Computed properties of KRbPt2F12 (R-3m)

KRbPt2F12 was modelled from RbPdF6 (R-3m) by replacing Pd by Pt, then replacing 50% of the Rb by K in an ordered pattern.

Method
r2SCAN: meta-GGA DFT (VASP), gave the structure
PBEsol: plane-wave DFT (Quantum ESPRESSO), relaxed for itself
PET-MAD-S 1.6: machine-learned potential, relaxed for itself

Computing times, on virtual CPUs of a shared Intel Xeon server
Method | k-points | One run
r2SCAN (VASP) | 6×6×6 | not given
r2SCAN (GPAW) | 6×6×6 | 7.2 min on 8 CPUs
PBEsol (Quantum ESPRESSO) | 6×6×6 | not given
OFR2 (VASP) | 6×6×6 | not given
PET-MAD-S 1.6 | n/a | under 1 s on 1 CPU
One run is the wall time to compute the 16-atom cell from scratch, at fixed geometry with those k-points, plus any analysis of its bands, orbitals and charges, which differs between methods.

The density of states is a broadened average over interpolated bands, and can be 20% or more from the value at the Fermi level itself. The k-mesh alone can make changes of about 3% in the density of states, so its trend here is hardly resolved.

Properties
Method | Formation energy (eV/atom) | Volume per atom (Å³) | Bulk modulus (GPa) | Density of states within 0.4 eV of E_F (states/eV per atom)
r2SCAN | −1.900 | 15.32 | n/a | 0.92
PBEsol | −1.760 | 15.76 | n/a | 0.94
PET-MAD-S 1.6 | −1.940 | 15.46 | 22 | n/a

It has no band gap in r2SCAN, and the states at the Fermi level are mainly Pt d and F p. The hybrid HSE06 in the program VASP has no result, as it failed a test of convergence.

Stability
At 0 K, PET-MAD-S 1.6 finds it unstable, with imaginary vibration at the zone centre (down to 43i cm⁻¹).

Structure
The crystal is trigonal (R-3m). Its primitive cell in fractional coordinates:
a, b, c = 6.583, 6.583, 6.583 Å; α, β, γ = 70.39°, 109.61°, 109.61°
F 0.798 0.5542 0.202
F 0.2821 0.0668 0.7179
F 0.7179 0.9332 0.2821
F 0.202 0.4458 0.798
F 0.4458 0.202 0.202
F 0.9332 0.7179 0.7179
F 0.0668 0.2821 0.2821
F 0.5542 0.798 0.798
F 0.798 0.202 0.5542
F 0.2821 0.7179 0.0668
F 0.7179 0.2821 0.9332
F 0.202 0.798 0.4458
K 0 0 0
Rb 0.5 0.5 0.5
Pt 0.7568 0.2432 0.2432
Pt 0.2432 0.7568 0.7568